Relaxed structures: MoIr3

In MoIr3, one Ir atom in 18 was replaced by Mn, Pd or Au. All runs used one cell of 24 atoms, in which the atoms and the lattice relaxed.

MoIr3 (P63/mmc), relaxed in r2SCAN+rVV10:
{"group": "P6_3/mmc", "cell": {"a": 5.487, "c": 4.378}, "sites": [["Ir", "6h", 0.1662, 0.3323, 0.25], ["Mo", "2d", "1/3", "2/3", 0.75]]}

Mn substituting for Ir in MoIr3 (P63/mmc), 1 in 18, relaxed in r2SCAN:
24
Lattice="-2.7388 4.757 4.3736 -2.7388 -4.757 4.3736 5.4771 0 4.3733" pbc="T T T"
Ir -0.008 -1.582 3.286
Ir -1.367 0.792 3.281
Ir 1.378 0.81 3.281
Mo 2.739 1.617 5.428
Ir -2.739 -3.176 5.467
Mo 0 -3.14 5.505
Ir -1.353 -0.804 5.494
Ir 1.349 -0.806 5.493
Ir 4.107 -0.788 5.466
Mo -2.739 1.586 5.467
Ir -0.001 1.58 5.471
Ir -1.368 3.969 5.468
Ir 2.746 3.175 7.648
Ir 1.361 -3.947 7.653
Mo -2.699 -1.59 7.652
Mn 0 -1.591 7.654
Mo 2.698 -1.59 7.656
Ir -4.111 0.792 7.653
Ir -1.358 0.776 7.655
Ir 1.357 0.776 7.653
Mo 0 3.171 7.654
Ir -1.35 -0.806 9.814
Ir 1.352 -0.804 9.813
Ir 0 1.58 9.836

Mn substituting for Ir in MoIr3 (P63/mmc), 1 in 18, relaxed in PBEsol:
24
Lattice="-2.7276 4.7368 4.3566 -2.7276 -4.7368 4.3566 5.4549 0 4.3565" pbc="T T T"
Ir -0.005 -1.576 3.273
Ir -1.362 0.788 3.268
Ir 1.373 0.807 3.268
Ir -2.728 -3.162 5.446
Ir 4.09 -0.785 5.445
Mo -2.728 1.579 5.446
Ir -0.001 1.574 5.45
Mo 2.727 1.607 5.41
Ir -1.363 3.952 5.446
Mo 0 -3.13 5.482
Ir -1.347 -0.8 5.472
Ir 1.345 -0.801 5.472
Ir 1.354 -3.93 7.623
Mo -2.69 -1.582 7.621
Mn 0 -1.585 7.624
Mo 2.69 -1.582 7.627
Ir -4.093 0.788 7.624
Ir -1.352 0.772 7.625
Ir 1.352 0.772 7.623
Mo 0 3.158 7.624
Ir 2.733 3.16 7.619
Ir -1.345 -0.801 9.776
Ir 1.347 -0.8 9.776
Ir 0 1.574 9.798

Mn substituting for Ir in MoIr3 (P63/mmc), 1 in 18, relaxed in r2SCAN+rVV10:
24
Lattice="-2.7313 4.7437 4.3631 -2.7313 -4.7437 4.3631 5.4622 0 4.3629" pbc="T T T"
Ir -0.007 -1.578 3.278
Ir -1.363 0.79 3.272
Ir 1.373 0.808 3.273
Mo 2.731 1.612 5.416
Ir -2.731 -3.168 5.454
Mo 0 -3.132 5.492
Ir -1.349 -0.801 5.48
Ir 1.346 -0.803 5.48
Ir 4.096 -0.786 5.453
Mo -2.731 1.582 5.454
Ir -0.001 1.576 5.458
Ir -1.365 3.958 5.455
Ir 1.358 -3.936 7.634
Mo -2.692 -1.585 7.633
Mn 0 -1.586 7.635
Mo 2.691 -1.585 7.638
Ir -4.099 0.79 7.635
Ir -1.353 0.774 7.636
Ir 1.353 0.774 7.634
Mo 0 3.163 7.635
Ir 2.738 3.166 7.63
Ir -1.346 -0.803 9.791
Ir 1.349 -0.801 9.79
Ir 0.001 1.576 9.813

Mn substituting for Ir in MoIr3 (P63/mmc), 1 in 18, relaxed in HSE06:
24
Lattice="-2.7235 4.7307 4.3507 -2.7235 -4.7307 4.3507 5.4465 0 4.3503" pbc="T T T"
Ir -0.013 -1.574 3.268
Ir -1.36 0.79 3.261
Ir 1.37 0.806 3.263
Ir -2.724 -3.159 5.438
Ir 4.083 -0.783 5.436
Mo -2.724 1.577 5.438
Ir -0.001 1.573 5.441
Mo 2.722 1.611 5.401
Ir -1.36 3.948 5.44
Mo 0.001 -3.12 5.475
Ir -1.348 -0.804 5.463
Ir 1.343 -0.807 5.462
Ir 1.353 -3.925 7.614
Mo -2.682 -1.584 7.612
Mn 0 -1.576 7.613
Mo 2.681 -1.584 7.615
Ir -4.087 0.79 7.616
Ir -1.353 0.774 7.616
Ir 1.352 0.774 7.611
Mo 0 3.154 7.613
Ir 2.736 3.157 7.608
Ir -1.343 -0.807 9.765
Ir 1.347 -0.804 9.764
Ir 0 1.573 9.786

Pd substituting for Ir in MoIr3 (P63/mmc), 1 in 18, relaxed in r2SCAN:
24
Lattice="-2.7538 4.7621 4.393 -2.7538 -4.7621 4.393 5.5081 0 4.3933" pbc="T T T"
Ir -0.002 -1.585 3.298
Ir -1.366 0.802 3.283
Ir 1.359 0.788 3.282
Ir -2.754 -3.178 5.491
Mo 0.004 -3.18 5.474
Ir -1.381 -0.792 5.468
Ir 1.379 -0.792 5.469
Ir 4.135 -0.798 5.492
Mo -2.754 1.584 5.491
Ir 0.007 1.572 5.5
Mo 2.75 1.582 5.508
Ir -1.38 3.964 5.491
Ir 1.396 -3.974 7.7
Mo -2.757 -1.58 7.691
Pd 0 -1.593 7.688
Mo 2.758 -1.58 7.685
Ir -4.141 0.802 7.7
Ir -1.38 0.804 7.685
Ir 1.38 0.804 7.691
Mo 0 3.184 7.688
Ir 2.757 3.177 7.685
Ir -1.379 -0.792 9.906
Ir 1.382 -0.792 9.908
Ir -0.007 1.572 9.876

Pd substituting for Ir in MoIr3 (P63/mmc), 1 in 18, relaxed in PBEsol:
24
Lattice="-2.742 4.743 4.375 -2.742 -4.743 4.375 5.4843 0 4.3751" pbc="T T T"
Ir -0.002 -1.58 3.284
Ir -1.362 0.797 3.271
Ir 1.355 0.785 3.27
Ir -1.374 -0.789 5.448
Ir 1.372 -0.788 5.45
Ir -2.742 -3.164 5.469
Mo 0.003 -3.167 5.453
Ir 4.116 -0.795 5.47
Mo -2.742 1.578 5.469
Ir 0.006 1.568 5.476
Mo 2.739 1.576 5.484
Ir -1.374 3.948 5.468
Ir 1.387 -3.958 7.667
Mo -2.745 -1.574 7.659
Pd 0 -1.587 7.656
Mo 2.746 -1.574 7.653
Ir -4.122 0.797 7.666
Ir -1.373 0.8 7.654
Ir 1.373 0.8 7.659
Mo 0 3.17 7.656
Ir 2.744 3.163 7.653
Ir -0.006 1.568 9.837
Ir -1.372 -0.788 9.863
Ir 1.374 -0.789 9.865

Pd substituting for Ir in MoIr3 (P63/mmc), 1 in 18, relaxed in r2SCAN+rVV10:
24
Lattice="-2.746 4.7489 4.3821 -2.746 -4.7489 4.3821 5.4927 0 4.3824" pbc="T T T"
Ir -0.002 -1.58 3.289
Ir -1.363 0.799 3.275
Ir 1.355 0.786 3.275
Ir -2.746 -3.169 5.478
Mo 0.004 -3.171 5.462
Ir -1.376 -0.79 5.455
Ir 1.375 -0.79 5.457
Ir 4.123 -0.796 5.478
Mo -2.746 1.579 5.478
Ir 0.007 1.568 5.486
Mo 2.743 1.578 5.494
Ir -1.376 3.953 5.477
Ir 1.391 -3.962 7.681
Mo -2.749 -1.576 7.672
Pd 0 -1.588 7.669
Mo 2.75 -1.576 7.666
Ir -4.129 0.799 7.68
Ir -1.375 0.802 7.666
Ir 1.376 0.802 7.672
Mo 0 3.175 7.669
Ir 2.749 3.169 7.666
Ir -1.374 -0.79 9.881
Ir 1.377 -0.79 9.882
Ir -0.006 1.568 9.852

Pd substituting for Ir in MoIr3 (P63/mmc), 1 in 18, relaxed in HSE06:
24
Lattice="-2.7385 4.736 4.3684 -2.7385 -4.736 4.3684 5.479 0 4.3696" pbc="T T T"
Ir -0.001 -1.577 3.282
Ir -1.358 0.801 3.26
Ir 1.346 0.784 3.262
Mo 0.006 -3.161 5.446
Ir -1.377 -0.788 5.43
Ir 1.374 -0.787 5.434
Ir -2.738 -3.16 5.461
Ir 4.112 -0.797 5.463
Mo -2.738 1.575 5.461
Ir 0.008 1.56 5.472
Mo 2.735 1.574 5.477
Ir -1.372 3.939 5.46
Mo -2.738 -1.57 7.648
Pd 0.001 -1.59 7.645
Mo 2.741 -1.57 7.643
Ir -1.374 0.801 7.643
Ir 1.376 0.801 7.648
Mo 0.001 3.17 7.645
Ir 2.741 3.159 7.64
Ir 1.395 -3.952 7.66
Ir -4.118 0.801 7.661
Ir -0.006 1.56 9.818
Ir -1.372 -0.787 9.857
Ir 1.38 -0.788 9.861

Au substituting for Ir in MoIr3 (P63/mmc), 1 in 18, relaxed in r2SCAN:
24
Lattice="-2.7593 4.7705 4.4053 -2.7593 -4.7705 4.4053 5.5218 0 4.4073" pbc="T T T"
Ir -0.002 -1.587 3.31
Ir -1.365 0.808 3.289
Ir 1.347 0.781 3.289
Ir -2.759 -3.185 5.507
Mo 0.007 -3.199 5.47
Ir -1.398 -0.791 5.465
Ir 1.395 -0.791 5.469
Ir 4.148 -0.801 5.51
Mo -2.759 1.588 5.507
Ir 0.009 1.571 5.514
Mo 2.756 1.571 5.546
Ir -1.385 3.97 5.506
Ir 1.416 -3.99 7.726
Mo -2.779 -1.583 7.716
Au 0.002 -1.599 7.71
Mo 2.783 -1.583 7.705
Ir -4.153 0.808 7.724
Ir -1.391 0.823 7.706
Ir 1.395 0.823 7.715
Mo 0.002 3.193 7.71
Ir 2.765 3.184 7.705
Ir -0.005 1.571 9.907
Ir -1.391 -0.791 9.952
Ir 1.402 -0.791 9.956

Au substituting for Ir in MoIr3 (P63/mmc), 1 in 18, relaxed in PBEsol:
24
Lattice="-2.7475 4.7513 4.3867 -2.7475 -4.7513 4.3867 5.4976 0 4.3883" pbc="T T T"
Ir -0.002 -1.582 3.296
Ir -1.36 0.803 3.277
Ir 1.344 0.777 3.277
Mo 0.006 -3.185 5.449
Ir -1.391 -0.788 5.445
Ir 1.388 -0.787 5.449
Ir -2.747 -3.17 5.484
Ir 4.129 -0.797 5.486
Mo -2.747 1.582 5.484
Ir 0.007 1.568 5.49
Mo 2.745 1.567 5.519
Ir -1.378 3.955 5.482
Ir 1.406 -3.974 7.692
Mo -2.766 -1.577 7.684
Au 0.001 -1.594 7.678
Mo 2.769 -1.577 7.672
Ir -4.134 0.803 7.69
Ir -1.384 0.818 7.673
Ir 1.387 0.818 7.682
Mo 0.001 3.179 7.678
Ir 2.753 3.17 7.673
Ir -1.385 -0.787 9.907
Ir 1.393 -0.788 9.911
Ir -0.005 1.568 9.865

Au substituting for Ir in MoIr3 (P63/mmc), 1 in 18, relaxed in r2SCAN+rVV10:
24
Lattice="-2.7515 4.7569 4.3943 -2.7515 -4.7569 4.3943 5.506 0 4.3962" pbc="T T T"
Ir -0.002 -1.582 3.301
Ir -1.361 0.805 3.282
Ir 1.345 0.779 3.281
Ir -2.751 -3.176 5.493
Mo 0.006 -3.189 5.457
Ir -1.393 -0.789 5.453
Ir 1.39 -0.789 5.456
Ir 4.136 -0.798 5.496
Mo -2.751 1.583 5.493
Ir 0.008 1.567 5.5
Mo 2.749 1.568 5.531
Ir -1.381 3.959 5.492
Ir 1.41 -3.978 7.707
Mo -2.771 -1.579 7.697
Au 0.002 -1.594 7.691
Mo 2.774 -1.579 7.686
Ir -4.141 0.805 7.704
Ir -1.386 0.819 7.686
Ir 1.39 0.819 7.696
Mo 0.002 3.184 7.691
Ir 2.757 3.175 7.687
Ir -1.386 -0.789 9.926
Ir 1.396 -0.789 9.93
Ir -0.005 1.567 9.882

Au substituting for Ir in MoIr3 (P63/mmc), 1 in 18, relaxed in HSE06:
24
Lattice="-2.7446 4.7443 4.3808 -2.7446 -4.7443 4.3808 5.4942 0 4.3839" pbc="T T T"
Ir -0.002 -1.579 3.296
Ir -1.356 0.808 3.267
Ir 1.334 0.778 3.27
Mo 0.01 -3.182 5.439
Ir -1.395 -0.788 5.429
Ir 1.39 -0.787 5.434
Ir -2.744 -3.167 5.476
Ir 4.128 -0.798 5.481
Mo -2.744 1.578 5.476
Ir 0.011 1.558 5.486
Mo 2.741 1.562 5.516
Ir -1.378 3.946 5.474
Ir 1.416 -3.967 7.685
Mo -2.762 -1.574 7.673
Au 0.003 -1.592 7.668
Mo 2.768 -1.574 7.663
Ir -4.132 0.808 7.685
Ir -1.389 0.819 7.664
Ir 1.395 0.819 7.672
Mo 0.003 3.18 7.668
Ir 2.752 3.166 7.659
Ir -1.384 -0.787 9.902
Ir 1.401 -0.788 9.907
Ir -0.005 1.558 9.85

Au substituting for Ir in MoIr3 (P63/mmc), 1 in 18, relaxed in HISS:
24
Lattice="-2.7334 4.7217 4.3672 -2.7334 -4.7217 4.3672 5.4726 0 4.3709" pbc="T T T"
Ir -0.001 -1.569 3.287
Ir -1.35 0.806 3.256
Ir 1.325 0.773 3.261
Mo 0.011 -3.168 5.423
Ir -1.39 -0.786 5.41
Ir 1.384 -0.784 5.416
Ir -2.733 -3.152 5.459
Ir 4.113 -0.796 5.465
Ir 0.011 1.547 5.468
Mo -2.733 1.571 5.459
Mo 2.729 1.553 5.499
Ir -1.373 3.926 5.457
Mo -2.749 -1.564 7.648
Au 0.003 -1.584 7.645
Mo 2.756 -1.564 7.641
Ir -1.387 0.817 7.642
Ir 1.394 0.817 7.648
Mo 0.003 3.168 7.645
Ir 2.741 3.153 7.635
Ir 1.415 -3.948 7.661
Ir -4.116 0.806 7.663
Ir -0.004 1.547 9.821
Ir -1.377 -0.784 9.873
Ir 1.397 -0.786 9.879
